Relaxed structures: Co3NiGe8

One point defect at a time was put into Co3NiGe8: Co vacancy (site 3 of 3); Ge vacancy (site 2 of 4). The perfect cell has 36 atoms. Its lattice was held, and the atoms relaxed.

Co3NiGe8 (C2), relaxed in r2SCAN+rVV10:
{"group": "C2", "cell": {"a": 5.618, "b": 10.745, "c": 5.609, "beta": 90.05}, "sites": [["Co", "2a", 0, 0.3804, 0], ["Co", "2a", 0, 0.6168, 0], ["Co", "2b", 0, 0.8852, 0.5], ["Ge", "4c", 0.1548, 0.4986, 0.6603], ["Ge", "4c", 0.1599, 0.999, 0.845], ["Ge", "4c", 0.2452, 0.7507, 0.7501], ["Ge", "4c", 0.2493, 0.7513, 0.2475], ["Ni", "2b", 0, 0.1181, 0.5]]}

A neutral Co vacancy (site 3 of 3) in Co3NiGe8 (C2), 36-atom cell, relaxed in r2SCAN:
{"group": "C2", "cell": {"a": 12.578, "b": 10.785, "c": 7.968, "beta": 108.37}, "sites": [["Co", "2a", 0, 0.3801, 0], ["Co", "2a", 0, 0.6169, 0], ["Co", "4c", 0.1621, 0.881, 0.3342], ["Co", "4c", 0.1657, 0.1159, 0.8304], ["Co", "4c", 0.1707, 0.1191, 0.3344], ["Ge", "4c", 0, 0.2485, 0.2482], ["Ge", "4c", 0.0015, 0.0015, 0.1575], ["Ge", "4c", 0.0035, 0.7476, 0.7534], ["Ge", "4c", 0.0597, 0.4974, 0.7845], ["Ge", "4c", 0.1051, 0.0037, 0.5494], ["Ge", "4c", 0.1633, 0.7484, 0.5807], ["Ge", "4c", 0.1652, 0.5002, 0.1746], ["Ge", "4c", 0.1659, 0.2492, 0.0822], ["Ge", "4c", 0.1674, 0.2512, 0.5819], ["Ge", "4c", 0.1684, 0.7499, 0.0883], ["Ge", "4c", 0.1691, 0.4975, 0.4935], ["Ge", "4c", 0.2283, 0.0025, 0.117], ["Ni", "2b", 0, 0.3949, 0.5], ["Ni", "4c", 0.1674, 0.883, 0.8358]]}

A neutral Co vacancy (site 3 of 3) in Co3NiGe8 (C2), 36-atom cell, relaxed in PBEsol:
{"group": "C2", "cell": {"a": 12.546, "b": 10.744, "c": 7.944, "beta": 108.35}, "sites": [["Co", "2a", 0, 0.3804, 0], ["Co", "2a", 0, 0.6168, 0], ["Co", "4c", 0.1627, 0.8816, 0.3336], ["Co", "4c", 0.1659, 0.1155, 0.8308], ["Co", "4c", 0.1701, 0.119, 0.3345], ["Ge", "4c", 0.0011, 0.2488, 0.2511], ["Ge", "4c", 0.0014, 0.7468, 0.7494], ["Ge", "4c", 0.0015, 0.0014, 0.1578], ["Ge", "4c", 0.0597, 0.4982, 0.7839], ["Ge", "4c", 0.1052, 0.0037, 0.5494], ["Ge", "4c", 0.1646, 0.249, 0.0799], ["Ge", "4c", 0.1651, 0.7488, 0.5825], ["Ge", "4c", 0.1652, 0.5, 0.1744], ["Ge", "4c", 0.1669, 0.7497, 0.0853], ["Ge", "4c", 0.1687, 0.4985, 0.4938], ["Ge", "4c", 0.1687, 0.2512, 0.5851], ["Ge", "4c", 0.2281, 0.0022, 0.1166], ["Ni", "2b", 0, 0.3944, 0.5], ["Ni", "4c", 0.1668, 0.8826, 0.8345]]}

A neutral Co vacancy (site 3 of 3) in Co3NiGe8 (C2), 36-atom cell, relaxed in r2SCAN+rVV10:
{"group": "C2", "cell": {"a": 12.541, "b": 10.745, "c": 7.942, "beta": 108.36}, "sites": [["Co", "2a", 0, 0.3802, 0], ["Co", "2a", 0, 0.6171, 0], ["Co", "4c", 0.1623, 0.881, 0.3341], ["Co", "4c", 0.1657, 0.116, 0.8305], ["Co", "4c", 0.1706, 0.1192, 0.3344], ["Ge", "4c", 0.0001, 0.2486, 0.2485], ["Ge", "4c", 0.0015, 0.0015, 0.1575], ["Ge", "4c", 0.0032, 0.7472, 0.7524], ["Ge", "4c", 0.0599, 0.4977, 0.7842], ["Ge", "4c", 0.1051, 0.0037, 0.5494], ["Ge", "4c", 0.163, 0.748, 0.5806], ["Ge", "4c", 0.1652, 0.5001, 0.1747], ["Ge", "4c", 0.1658, 0.2492, 0.0821], ["Ge", "4c", 0.1674, 0.2513, 0.5821], ["Ge", "4c", 0.1682, 0.7499, 0.0879], ["Ge", "4c", 0.1689, 0.4979, 0.4933], ["Ge", "4c", 0.2283, 0.0024, 0.1169], ["Ni", "2b", 0, 0.3948, 0.5], ["Ni", "4c", 0.1673, 0.8828, 0.8353]]}

A neutral Ge vacancy (site 2 of 4) in Co3NiGe8 (C2), 36-atom cell, relaxed in r2SCAN:
35
Lattice="-5.6385 0 -5.6295 -2.814 5.3923 5.6242 2.814 5.3923 -5.6242" pbc="T T T"
Ni -2.853 4.1 -8.354
Co -2.878 6.687 -8.34
Ge -0.975 5.407 -7.601
Ge -4.24 2.659 -6.969
Ge -4.215 8.107 -6.974
Ge -3.742 5.402 -6.43
Co 0.04 4.133 -5.641
Co -5.638 6.682 -5.603
Co 0.024 6.677 -5.644
Ge -1.881 5.398 -4.746
Ge -4.278 2.553 -4.228
Ge -1.383 2.7 -4.242
Ge -1.424 8.056 -4.235
Ge -4.229 8.188 -4.225
Ge 1.022 5.403 -3.765
Ge -4.799 5.407 -3.674
Ni -2.822 4.115 -2.849
Co -2.8 6.629 -2.825
Ge -0.816 5.404 -1.96
Ge -6.559 5.407 -1.77
Ge -4.202 2.695 -1.401
Ge -1.385 2.736 -1.41
Ge -1.401 8.033 -1.394
Ge -4.169 8.077 -1.421
Ge -1.158 0.014 -1.157
Ge -3.661 5.399 -0.896
Co -5.55 4.097 -0.029
Co -0.011 4.125 0.014
Co -5.547 6.711 -0.035
Ge -1.904 5.404 0.903
Ge -1.391 2.675 1.412
Ge -1.413 8.085 1.436
Ge -4.864 5.417 1.83
Ni -2.83 4.113 2.806
Co -2.826 6.632 2.84

A neutral Ge vacancy (site 2 of 4) in Co3NiGe8 (C2), 36-atom cell, relaxed in PBEsol:
35
Lattice="-5.6223 0 -5.612 -2.8084 5.3719 5.6093 2.8084 5.3719 -5.6093" pbc="T T T"
Ni -2.845 4.096 -8.339
Co -2.869 6.653 -8.322
Ge -0.958 5.387 -7.573
Ge -4.24 2.657 -6.952
Ge -4.219 8.073 -6.96
Ge -3.73 5.382 -6.416
Co 0.041 4.121 -5.623
Co 0.027 6.649 -5.623
Co -5.623 6.654 -5.588
Ge -1.872 5.377 -4.732
Ge -4.247 2.527 -4.216
Ge -1.363 2.683 -4.232
Ge -1.404 8.033 -4.222
Ge -4.201 8.17 -4.218
Ge 1.01 5.383 -3.754
Ge -4.783 5.385 -3.668
Ni -2.819 4.1 -2.845
Co -2.8 6.602 -2.823
Ge -0.822 5.383 -1.953
Ge -6.544 5.386 -1.775
Ge -4.209 2.682 -1.399
Ge -1.403 2.724 -1.406
Ge -4.179 8.047 -1.42
Ge -1.421 8.003 -1.388
Ge -1.099 0.015 -1.093
Ge -3.656 5.379 -0.897
Co -5.541 4.09 -0.034
Co -0.01 4.114 0.013
Co -5.539 6.676 -0.036
Ge -1.9 5.384 0.901
Ge -1.373 2.672 1.412
Ge -1.395 8.05 1.437
Ge -4.844 5.393 1.836
Ni -2.829 4.102 2.801
Co -2.821 6.604 2.833

A neutral Ge vacancy (site 2 of 4) in Co3NiGe8 (C2), 36-atom cell, relaxed in r2SCAN+rVV10:
35
Lattice="-5.6208 0 -5.6112 -2.8065 5.3723 5.6073 2.8065 5.3723 -5.6073" pbc="T T T"
Ni -2.841 4.087 -8.331
Co -2.867 6.661 -8.316
Ge -0.964 5.387 -7.577
Ge -4.204 8.076 -6.953
Ge -4.226 2.652 -6.949
Ge -3.728 5.381 -6.411
Co 0.042 4.116 -5.624
Co -5.621 6.658 -5.585
Co 0.024 6.653 -5.626
Ge -1.876 5.377 -4.733
Ge -4.264 2.541 -4.216
Ge -1.378 2.69 -4.229
Ge -1.419 8.027 -4.222
Ge -4.216 8.16 -4.213
Ge 1.019 5.383 -3.754
Ge -4.787 5.386 -3.661
Ni -2.815 4.099 -2.841
Co -2.794 6.606 -2.818
Ge -0.814 5.384 -1.956
Ge -6.541 5.387 -1.764
Ge -4.192 2.685 -1.397
Ge -1.384 2.726 -1.406
Ge -4.159 8.047 -1.417
Ge -1.399 8.003 -1.391
Ge -1.136 0.015 -1.134
Ge -3.651 5.378 -0.892
Co -5.536 4.083 -0.026
Co -0.011 4.109 0.014
Co -5.532 6.684 -0.033
Ge -1.901 5.383 0.899
Ge -1.387 2.667 1.409
Ge -1.408 8.054 1.432
Ge -4.846 5.396 1.832
Ni -2.824 4.098 2.798
Co -2.819 6.609 2.832
